Relaxed structures: Ge2Sb2Te5

One point defect at a time was put into Ge2Sb2Te5: Ge vacancy (site 1 of 2); Sb-on-Te antisite (site 2 of 5). The perfect cell has 36 atoms. Its lattice was held, and the atoms relaxed.

A neutral Ge vacancy (site 1 of 2) in Ge2Sb2Te5 (Cm), 36-atom cell, relaxed in PBE (Quantum ESPRESSO):
35
Lattice="6.8706 6.1189 6.7723 6.8706 -6.1189 6.7723 6.9772 -6.1189 -6.8944" pbc="T T T"
Sb 8.328 -3.081 -2.962
Te 8.497 -6.119 -2.807
Te 11.191 -9.374 -1.404
Te 11.191 -2.864 -1.404
Ge 13.662 -9.149 -0.131
Te 6.959 -3.227 -0.094
Ge 13.662 -3.089 -0.131
Te 0.186 0 -0.002
Te 9.774 -6.119 1.255
Ge 9.309 -3.13 1.302
Te 9.789 0 1.285
Ge 2.518 0 1.462
Te 5.792 0 2.201
Te 12.52 -9.179 2.466
Te 12.52 -3.059 2.466
Sb 12.415 -6.119 2.825
Sb 12.355 0 2.832
Sb 5.47 -3.017 2.885
Sb 15.199 -3.038 3.81
Sb 8.211 0 3.805
Sb 8.548 -6.119 4.025
Te 15.257 -6.119 4.028
Te 8.382 -3.055 3.987
Te 8.382 3.055 3.987
Te 11.16 -6.119 5.402
Te 11.133 0 5.428
Te 13.829 -2.892 6.678
Te 7.008 0 6.767
Ge 13.536 0 6.826
Te 9.682 -3.06 8.123
Ge 16.18 -2.988 8.074
Te 9.682 3.06 8.123
Ge 9.373 0 8.31
Te 12.436 0 9.369
Sb 12.341 -3.101 9.657

A neutral Sb-on-Te antisite (site 2 of 5) in Ge2Sb2Te5 (Cm), 36-atom cell, spin-polarized, relaxed in PBE (Quantum ESPRESSO):
36
Lattice="6.8706 6.1189 6.7723 6.8706 -6.1189 6.7723 6.9772 -6.1189 -6.8944" pbc="T T T"
Sb 8.337 -3.057 -2.965
Te 8.427 -6.119 -2.844
Te 11.197 -9.164 -1.407
Te 11.197 -3.074 -1.407
Ge 13.673 -9.187 -0.143
Te 7.011 -3.071 -0.078
Ge 13.673 -3.051 -0.143
Ge 6.75 0 -0.042
Te 9.759 -6.119 1.256
Ge 9.396 -3.07 1.317
Te 9.759 0 1.278
Ge 2.506 0 1.384
Te 12.541 -9.182 2.47
Te 12.541 -3.056 2.47
Te 5.619 0 2.537
Sb 12.365 -6.119 2.836
Sb 5.448 -3.05 2.876
Sb 12.352 0 2.92
Sb 15.207 -3.062 3.807
Sb 8.318 -6.119 3.916
Te 15.295 -6.119 3.946
Sb 8.364 0 3.912
Te 8.402 -3.056 3.989
Te 8.402 3.056 3.989
Te 11.141 -6.119 5.448
Sb 11.096 0 5.533
Te 7.012 -6.119 6.732
Te 13.881 -3.048 6.695
Ge 13.617 0 6.75
Te 6.994 0 6.753
Te 9.701 -3.047 8.089
Ge 16.267 -3.049 8.089
Te 9.701 3.047 8.089
Ge 9.349 0 8.162
Te 12.503 0 9.331
Sb 12.318 -3.069 9.648

A neutral Sb-on-Te antisite (site 2 of 5) in Ge2Sb2Te5 (Cm), 36-atom cell, spin-polarized, relaxed in r2SCAN (VASP):
36
Lattice="6.8484 6.0837 6.7153 6.8484 -6.0837 6.7153 6.9953 -6.0837 -6.8777" pbc="T T T"
Sb 8.314 -3.039 -2.956
Te 8.462 -6.084 -2.871
Te 11.225 -9.118 -1.439
Te 11.225 -3.049 -1.439
Ge 13.656 -9.135 -0.199
Ge 13.656 -3.033 -0.199
Te 7.031 -3.053 -0.102
Te 9.765 -6.084 1.231
Ge 9.379 -3.055 1.317
Te 9.761 0 1.252
Ge 2.486 0 1.393
Te 12.545 -9.131 2.417
Te 12.545 -3.036 2.417
Te 5.624 0 2.497
Sb 12.31 -6.084 2.779
Sb 5.395 -3.03 2.842
Sb 12.303 0 2.819
Sb 15.162 -3.045 3.76
Sb 8.272 -6.084 3.882
Te 15.308 -6.084 3.868
Te 8.418 -3.039 3.946
Sb 8.307 0 3.878
Te 8.418 3.039 3.946
Te 11.148 -6.084 5.375
Sb 11.09 0 5.449
Ge 13.582 -6.084 6.633
Te 13.879 -3.031 6.613
Te 7.001 -6.084 6.669
Te 6.985 0 6.69
Ge 13.579 0 6.667
Te 9.689 -3.034 8.033
Ge 16.227 -3.029 8.032
Te 9.689 3.034 8.033
Ge 9.31 0 8.103
Te 12.488 0 9.244
Sb 12.244 -3.054 9.557
